Sc2Au2CdCu (I4/mmm)

Sc2Au2CdCu was derived from ScAuAg (P4/mmm) by replacing 50% of the Ag by Cu in an ordered pattern, then replacing Ag by Cd.

How was it computed?
Structure relaxed by r2SCAN in a DFT program. Relaxed separately: the hybrid HSE06, PBEsol and the machine-learned potential PET-MAD-S 1.6.

Computing times, on virtual CPUs of a shared AMD EPYC server
Method | k-points | One run
r2SCAN | 7×7×7 | 83 s on 1 CPU
PBEsol | 7×7×7 | 64 s on 1 CPU
r2SCAN+SOC | 7×7×7 | 74 s on 4 CPUs
HISS | 7×7×7 | 41 s on 16 CPUs
HSE06 | 7×7×7 | 35 s on 16 CPUs
PET-MAD-S 1.6 | n/a | under 1 s on 1 CPU
One run is the wall time to compute the 12-atom cell from scratch, at fixed geometry with those k-points, plus any analysis of its bands, orbitals and charges, which differs between methods.

HSE06 tends to make a metal's bands too wide and its moments too large, so a GGA is often nearer to measurement. The density of states is a broadened average over interpolated bands, and can be 20% or more from the value at the Fermi level itself.

Where are the atoms?
The crystal is tetragonal (I4/mmm). Its primitive cell in POSCAR format:
Sc2Au2CdCu
1.0
-3.518 3.518 0
-3.518 -3.518 0
3.518 0 8.7514
Sc Cu Cd Au
4 2 2 4
Direct
0 0 0
0.5 0.5 0
0.25 0.75 0.5
0.75 0.25 0.5
0.1679 0.1679 0.3358
0.8321 0.8321 0.6642
0.6658 0.6658 0.3317
0.3342 0.3342 0.6683
0.085 0.585 0.17
0.585 0.085 0.17
0.415 0.915 0.83
0.915 0.415 0.83

What is known of its stability?
At 0 K, r2SCAN finds no imaginary vibration at the zone centre.

What does the calculation predict?
Property | r2SCAN | HSE06 | PBEsol | PET-MAD-S 1.6
Formation energy (eV/atom) | −0.565 | −0.569 | −0.552 | −0.544
Volume per atom (Å³) | 18.05 | 18.23 | 17.59 | 18.19
Bulk modulus (GPa) | n/a | n/a | 116 | 101
Density of states within 0.4 eV of E_F (states/eV per atom) | 0.30 | 0.21 | 0.32 | n/a
Shear modulus (GPa) | n/a | n/a | 46 | 36
Debye temperature from elasticity (K) | n/a | n/a | 269 | 240
Highest phonon at Γ (cm⁻¹) | 259 | 262 | 262 | 250

It has no band gap in r2SCAN. It has none in HISS or HSE06 either.